Crystal record: TaVS2Se2 (R3m)

This crystal was built from TaMoS2Se2 (R3m; itself made from MoSe2 by substitution) by replacing Mo by V.

Method
Structure relaxed by rev-vdW-DF2 in the program VASP. Also run on that structure: rMS-RPBEl (VASP). Relaxed separately: r2SCAN+D3(BJ) (VASP).

Computing times, on virtual CPUs of a shared Intel Xeon server
Method | k-points | One run
rev-vdW-DF2 (VASP) | 12×12×12 | not given
r2SCAN+D3(BJ) (VASP) | 12×12×12 | not given
rMS-RPBEl (VASP) | 12×12×12 | not given
PBEsol+DMFT (w2dynamics) | 12×12×12 | 7.4 min on 8 CPUs
One run is the wall time to compute the 6-atom cell from scratch, at fixed geometry with those k-points, plus any analysis of its bands, orbitals and charges, which differs between methods. DMFT's k-points and times are for primitive cells, which can have fewer atoms, and one run covers its bands and all the iterations of its loop.

The formation energy's elemental references include the S8 molecule. rMS-RPBEl is a regularised meta-GGA “made simple”, meant for molecules on metals. The density of states is a broadened average over interpolated bands, and can be 20% or more from the value at the Fermi level itself. Bulk TaVS2Se2 was computed with parallel spins. At its relaxed geometry under rev-vdW-DF2, one antiparallel start ends about 45 meV per magnetic atom higher, and no other order was tried.

Structure
data_TaVS2Se2
_symmetry_space_group_name_H-M 'R3m'
_symmetry_Int_Tables_number 160
_cell_length_a 3.321
_cell_length_b 3.321
_cell_length_c 36.631
_cell_angle_alpha 90
_cell_angle_beta 90
_cell_angle_gamma 120
loop_
_atom_site_label
_atom_site_fract_x
_atom_site_fract_y
_atom_site_fract_z
S1 0 0 0.2106
S2 0 0 0.7068
Se1 0 0 0.1208
Se2 0 0 0.6243
V1 0 0 0.3358
Ta1 0 0 0.8353

Properties
Method | Formation energy (eV/atom) | Spin moment per atom (μB) | Volume per atom (Å³) | Density of states at E_F (states/eV per atom)
rev-vdW-DF2 | −0.934 | 0.13 | 19.44 | 0.68
r2SCAN+D3(BJ) | −1.020 | 0.15 | 19.69 | 0.45
rMS-RPBEl | n/a | 0.17 | n/a | 0.48

It has no band gap in rev-vdW-DF2, and the states at the Fermi level are mainly V d and Ta d. Dynamical mean-field theory (PBEsol+DMFT in w2dynamics; U = 4.9 eV and J = 0.64 eV on V d; a static U of 3 eV on S p and 3 eV on Se p) describes the paramagnet at 600 K. Such results depend on U and J, and some true Mott insulators stay metals. The paramagnet is a Fermi liquid. It has a mass enhancement of 1.3 and no large unscreened d moment.